Relaxed structures: BaCu2Al

A uniaxial stress strained BaCu2Al along [0001]. Positive strain is tensile. Indices refer to the conventional cell of the ordered crystal (R-3m). The atoms and the rest of the lattice relaxed, so that the only stress is the imposed one.

BaCu2Al (started in R-3m), relaxed in HSE06 (our DFT code):
{"group": "C2/m", "cell": {"a": 7.534, "b": 4.351, "c": 6.274, "beta": 113.51}, "sites": [["Al", "2d", 0, 0.5, 0.5], ["Ba", "2a", 0, 0, 0], ["Cu", "4i", 0.1847, 0, 0.5541]]}

BaCu2Al (started in R-3m), relaxed in HSEsol (our DFT code):
{"group": "C2/m", "cell": {"a": 7.445, "b": 4.3, "c": 6.195, "beta": 113.54}, "sites": [["Al", "2d", 0, 0.5, 0.5], ["Ba", "2a", 0, 0, 0], ["Cu", "4i", 0.1845, 0, 0.5535]]}

BaCu2Al (started in R-3m), relaxed in LDA (SIESTA):
{"group": "C2/m", "cell": {"a": 7.339, "b": 4.237, "c": 6.051, "beta": 113.87}, "sites": [["Al", "2d", 0, 0.5, 0.5], ["Ba", "2a", 0, 0, 0], ["Cu", "4i", 0.1865, 0, 0.5595]]}

BaCu2Al (R-3m), +0.75% uniaxial strain along [0001], relaxed in r2SCAN (our DFT code):
{"group": "C2/m", "cell": {"a": 7.444, "b": 4.298, "c": 6.288, "beta": 113.26}, "sites": [["Al", "2d", 0, 0.5, 0.5], ["Ba", "2a", 0, 0, 0], ["Cu", "4i", 0.1843, 0, 0.5528]]}

BaCu2Al (R-3m), +0.75% uniaxial strain along [0001], relaxed in PBEsol (our DFT code):
{"group": "C2/m", "cell": {"a": 7.397, "b": 4.27, "c": 6.179, "beta": 113.59}, "sites": [["Al", "2d", 0, 0.5, 0.5], ["Ba", "2a", 0, 0, 0], ["Cu", "4i", 0.1851, 0, 0.555]]}

BaCu2Al (R-3m), +0.75% uniaxial strain along [0001], relaxed in HSE06 (our DFT code):
{"group": "C2/m", "cell": {"a": 7.53, "b": 4.348, "c": 6.314, "beta": 113.35}, "sites": [["Al", "2d", 0, 0.5, 0.5], ["Ba", "2a", 0, 0, 0], ["Cu", "4i", 0.1844, 0, 0.5532]]}

BaCu2Al (R-3m), +0.75% uniaxial strain along [0001], relaxed in LDA (SIESTA):
{"group": "C2/m", "cell": {"a": 7.331, "b": 4.232, "c": 6.089, "beta": 113.71}, "sites": [["Al", "2d", 0, 0.5, 0.5], ["Ba", "2a", 0, 0, 0], ["Cu", "4i", 0.1864, 0, 0.5591]]}

BaCu2Al (R-3m), +1.5% uniaxial strain along [0001], relaxed in r2SCAN (our DFT code):
{"group": "C2/m", "cell": {"a": 7.438, "b": 4.294, "c": 6.327, "beta": 113.11}, "sites": [["Al", "2d", 0, 0.5, 0.5], ["Ba", "2a", 0, 0, 0], ["Cu", "4i", 0.1841, 0, 0.5522]]}

BaCu2Al (R-3m), +1.5% uniaxial strain along [0001], relaxed in PBEsol (our DFT code):
{"group": "C2/m", "cell": {"a": 7.39, "b": 4.266, "c": 6.217, "beta": 113.41}, "sites": [["Al", "2d", 0, 0.5, 0.5], ["Ba", "2a", 0, 0, 0], ["Cu", "4i", 0.1849, 0, 0.5545]]}

BaCu2Al (R-3m), +1.5% uniaxial strain along [0001], relaxed in HSE06 (our DFT code):
{"group": "C2/m", "cell": {"a": 7.527, "b": 4.347, "c": 6.353, "beta": 113.18}, "sites": [["Al", "2d", 0, 0.5, 0.5], ["Ba", "2a", 0, 0, 0], ["Cu", "4i", 0.1841, 0, 0.5524]]}

BaCu2Al (R-3m), +1.5% uniaxial strain along [0001], relaxed in LDA (SIESTA):
{"group": "C2/m", "cell": {"a": 7.323, "b": 4.228, "c": 6.125, "beta": 113.52}, "sites": [["Al", "2d", 0, 0.5, 0.5], ["Ba", "2a", 0, 0, 0], ["Cu", "4i", 0.1863, 0, 0.5587]]}

BaCu2Al (R-3m), +2.25% uniaxial strain along [0001], relaxed in r2SCAN (our DFT code):
{"group": "C2/m", "cell": {"a": 7.432, "b": 4.291, "c": 6.367, "beta": 112.96}, "sites": [["Al", "2d", 0, 0.5, 0.5], ["Ba", "2a", 0, 0, 0], ["Cu", "4i", 0.1839, 0, 0.5516]]}

BaCu2Al (R-3m), +2.25% uniaxial strain along [0001], relaxed in PBEsol (our DFT code):
{"group": "C2/m", "cell": {"a": 7.384, "b": 4.262, "c": 6.254, "beta": 113.23}, "sites": [["Al", "2d", 0, 0.5, 0.5], ["Ba", "2a", 0, 0, 0], ["Cu", "4i", 0.1847, 0, 0.5541]]}

BaCu2Al (R-3m), +2.25% uniaxial strain along [0001], relaxed in HSE06 (our DFT code):
{"group": "C2/m", "cell": {"a": 7.524, "b": 4.345, "c": 6.392, "beta": 113.03}, "sites": [["Al", "2d", 0, 0.5, 0.5], ["Ba", "2a", 0, 0, 0], ["Cu", "4i", 0.1838, 0, 0.5515]]}

BaCu2Al (R-3m), +2.25% uniaxial strain along [0001], relaxed in HSEsol (our DFT code):
{"group": "C2/m", "cell": {"a": 7.435, "b": 4.294, "c": 6.311, "beta": 113.04}, "sites": [["Al", "2d", 0, 0.5, 0.5], ["Ba", "2a", 0, 0, 0], ["Cu", "4i", 0.1837, 0, 0.551]]}

BaCu2Al (R-3m), +2.25% uniaxial strain along [0001], relaxed in LDA (SIESTA):
{"group": "C2/m", "cell": {"a": 7.317, "b": 4.224, "c": 6.162, "beta": 113.35}, "sites": [["Al", "2d", 0, 0.5, 0.5], ["Ba", "2a", 0, 0, 0], ["Cu", "4i", 0.1861, 0, 0.5583]]}

BaCu2Al (R-3m), +2.25% uniaxial strain along [0001], other dimensions held, relaxed in r2SCAN (our DFT code):
{"group": "C2/m", "cell": {"a": 7.45, "b": 4.302, "c": 6.367, "beta": 112.97}, "sites": [["Al", "2d", 0, 0.5, 0.5], ["Ba", "2a", 0, 0, 0], ["Cu", "4i", 0.1837, 0, 0.551]]}

BaCu2Al (R-3m), +2.25% uniaxial strain along [0001], other dimensions held, relaxed in PBEsol (our DFT code):
{"group": "C2/m", "cell": {"a": 7.405, "b": 4.275, "c": 6.256, "beta": 113.26}, "sites": [["Al", "2d", 0, 0.5, 0.5], ["Ba", "2a", 0, 0, 0], ["Cu", "4i", 0.1845, 0, 0.5533]]}

BaCu2Al (R-3m), +2.25% uniaxial strain along [0001], other dimensions held, relaxed in HSE06 (our DFT code):
{"group": "C2/m", "cell": {"a": 7.534, "b": 4.351, "c": 6.395, "beta": 113.08}, "sites": [["Al", "2d", 0, 0.5, 0.5], ["Ba", "2a", 0, 0, 0], ["Cu", "4i", 0.1838, 0, 0.5513]]}

BaCu2Al (R-3m), +2.25% uniaxial strain along [0001], other dimensions held, relaxed in LDA (SIESTA):
{"group": "C2/m", "cell": {"a": 7.338, "b": 4.237, "c": 6.165, "beta": 113.4}, "sites": [["Al", "2d", 0, 0.5, 0.5], ["Ba", "2a", 0, 0, 0], ["Cu", "4i", 0.1859, 0, 0.5576]]}
